Mg2Sc6BO (Fm-3m)

Mg2Sc6BO was built from Mg2Sc6CO (Fm-3m) by replacing C by B.

The geometry is from PBEsol (our DFT code, 420 eV cutoff) under symmetry constraints. Values from the hybrid HSE06 (our DFT code), the machine-learned potential SevenNet-0 and r2SCAN (our DFT code) follow a separate relaxation.

Computing times, on virtual CPUs of a shared AMD EPYC server
Method | k-points | One run
PBEsol (our DFT code) | 6×6×6 | 21 s on 1 CPU
r2SCAN (our DFT code) | 6×6×6 | 25 s on 1 CPU
MS0 (VASP) | 6×6×6 | not given
HSE06 (our DFT code) | 6×6×6 | 49 s on 6 CPUs
SevenNet-0 | n/a | under 1 s on 1 CPU
One run is the wall time to compute the 10-atom cell from scratch, at fixed geometry with those k-points, plus any analysis of its bands, orbitals and charges, which differs between methods.

HSE06 tends to make a metal's bands too wide and its moments too large, so a GGA is often nearer to measurement. The density of states is a broadened average over interpolated bands, and can be 20% or more from the value at the Fermi level itself. A review of the runs doubts the density of states, as the average over energy may be far from the value at the Fermi level itself, and can even change the other way.

The crystal is cubic (Fm-3m). Its primitive cell in POSCAR format:
Mg2Sc6BO
1.0
0 4.5793 4.5793
4.5793 0 4.5793
4.5793 4.5793 0
B O Mg Sc
1 1 2 6
Direct
0 0 0
0.5 0.5 0.5
0.25 0.25 0.25
0.75 0.75 0.75
0.7476 0.2524 0.2524
0.2524 0.7476 0.7476
0.2524 0.7476 0.2524
0.7476 0.2524 0.7476
0.2524 0.2524 0.7476
0.7476 0.7476 0.2524

At 0 K, PBEsol finds no imaginary vibration in a supercell of 80 atoms, though HSE06 finds it unstable against strain.

Formation energy (eV/atom): PBEsol gives −0.712, HSE06 gives −0.754, SevenNet-0 gives −0.782, r2SCAN gives −0.779
Volume per atom (Å³): PBEsol gives 19.21, HSE06 gives 19.74, SevenNet-0 gives 19.81, r2SCAN gives 19.74
Bulk modulus (GPa): PBEsol gives 80, SevenNet-0 gives 89
Density of states at E_F (states/eV per atom): PBEsol gives 1.30, HSE06 gives 0.75, r2SCAN gives 1.03
Shear modulus (GPa): PBEsol gives 35, SevenNet-0 gives 17
Debye temperature from elasticity (K): PBEsol gives 427, SevenNet-0 gives 305
Highest phonon at Γ (cm⁻¹): PBEsol gives 485, HSE06 gives 500, SevenNet-0 gives 514

It has no band gap in PBEsol, and the states at the Fermi level are mainly Sc d. It has none in HSE06 either.